Relaxed structures: MgCd2Hg2S5

In MgCd2Hg2S5, one Mg atom in 5 was replaced by Al or Sb. All runs used one cell of 50 atoms, in which the atoms and the lattice relaxed.

MgCd2Hg2S5 (I-4m2), relaxed in r2SCAN:
{"group": "I-4m2", "cell": {"a": 4.152, "c": 29.063}, "sites": [["Cd", "4e", 0, 0, 0.3006], ["Hg", "4e", 0, 0, 0.0971], ["Mg", "2b", 0, 0, 0.5], ["S", "2d", 0, 0.5, 0.75], ["S", "4f", 0, 0.5, 0.1489], ["S", "4f", 0, 0.5, 0.5452]]}

Al substituting for Mg in MgCd2Hg2S5 (I-4m2), 1 in 5, relaxed in r2SCAN:
{"group": "I-4", "cell": {"a": 9.276, "c": 29.154}, "sites": [["Al", "2d", 0, 0.5, 0.75], ["Cd", "4f", 0, 0.5, 0.5496], ["Cd", "8g", 0.0976, 0.7989, 0.4493], ["Cd", "8g", 0.1002, 0.8015, 0.051], ["Hg", "4f", 0, 0.5, 0.154], ["Hg", "8g", 0.0959, 0.8042, 0.6521], ["Hg", "8g", 0.1075, 0.7999, 0.8477], ["Mg", "8g", 0.109, 0.8014, 0.2505], ["S", "2b", 0, 0, 0.5], ["S", "4e", 0, 0, 0.1026], ["S", "4e", 0, 0, 0.2939], ["S", "8g", 0.0923, 0.3161, 0.793], ["S", "8g", 0.0948, 0.2967, 0.2064], ["S", "8g", 0.0997, 0.299, 0.0004], ["S", "8g", 0.0998, 0.3001, 0.6005], ["S", "8g", 0.1015, 0.3008, 0.3979]]}

Al substituting for Mg in MgCd2Hg2S5 (I-4m2), 1 in 5, relaxed in PBEsol:
{"group": "I-4", "cell": {"a": 9.219, "c": 28.828}, "sites": [["Al", "2d", 0, 0.5, 0.75], ["Cd", "4f", 0, 0.5, 0.5495], ["Cd", "8g", 0.0976, 0.7989, 0.4495], ["Cd", "8g", 0.1001, 0.8014, 0.0509], ["Hg", "4f", 0, 0.5, 0.1535], ["Hg", "8g", 0.0959, 0.8037, 0.6518], ["Hg", "8g", 0.1066, 0.7997, 0.8479], ["Mg", "8g", 0.1092, 0.8011, 0.2506], ["S", "2b", 0, 0, 0.5], ["S", "4e", 0, 0, 0.1025], ["S", "4e", 0, 0, 0.2946], ["S", "8g", 0.0925, 0.3157, 0.794], ["S", "8g", 0.0944, 0.2968, 0.2056], ["S", "8g", 0.0998, 0.299, 0.0004], ["S", "8g", 0.1, 0.3001, 0.6003], ["S", "8g", 0.1016, 0.3006, 0.3981]]}

Sb substituting for Mg in MgCd2Hg2S5 (I-4m2), 1 in 5, relaxed in r2SCAN:
{"group": "I-4", "cell": {"a": 9.353, "c": 29.228}, "sites": [["Cd", "4f", 0, 0.5, 0.5501], ["Cd", "8g", 0.1002, 0.7994, 0.4503], ["Cd", "8g", 0.1013, 0.7994, 0.0498], ["Hg", "4f", 0, 0.5, 0.1527], ["Hg", "8g", 0.0974, 0.8103, 0.6495], ["Hg", "8g", 0.1104, 0.8059, 0.8503], ["Mg", "8g", 0.0946, 0.7988, 0.25], ["S", "2b", 0, 0, 0.5], ["S", "4e", 0, 0, 0.0996], ["S", "4e", 0, 0, 0.2948], ["S", "8g", 0.0981, 0.3024, 0.3998], ["S", "8g", 0.0993, 0.3002, 0.9999], ["S", "8g", 0.0997, 0.2995, 0.6003], ["S", "8g", 0.1029, 0.3018, 0.2051], ["S", "8g", 0.106, 0.287, 0.7998], ["Sb", "2d", 0, 0.5, 0.75]]}

Sb substituting for Mg in MgCd2Hg2S5 (I-4m2), 1 in 5, relaxed in PBEsol:
{"group": "I-4", "cell": {"a": 9.282, "c": 28.968}, "sites": [["Cd", "4e", 0, 0, 0.2999], ["Cd", "8g", 0.1, 0.2994, 0.2004], ["Cd", "8g", 0.1011, 0.2995, 0.7997], ["Hg", "4e", 0, 0, 0.0978], ["Hg", "8g", 0.0974, 0.3091, 0.3992], ["Hg", "8g", 0.109, 0.305, 0.6005], ["Mg", "8g", 0.0948, 0.2986, 0.0002], ["S", "2c", 0, 0.5, 0.25], ["S", "4f", 0, 0.5, 0.0457], ["S", "4f", 0, 0.5, 0.6505], ["S", "8g", 0.0983, 0.8022, 0.15], ["S", "8g", 0.0994, 0.8001, 0.75], ["S", "8g", 0.0997, 0.7996, 0.35], ["S", "8g", 0.1024, 0.8015, 0.9542], ["S", "8g", 0.106, 0.7875, 0.5504], ["Sb", "2b", 0, 0, 0.5]]}
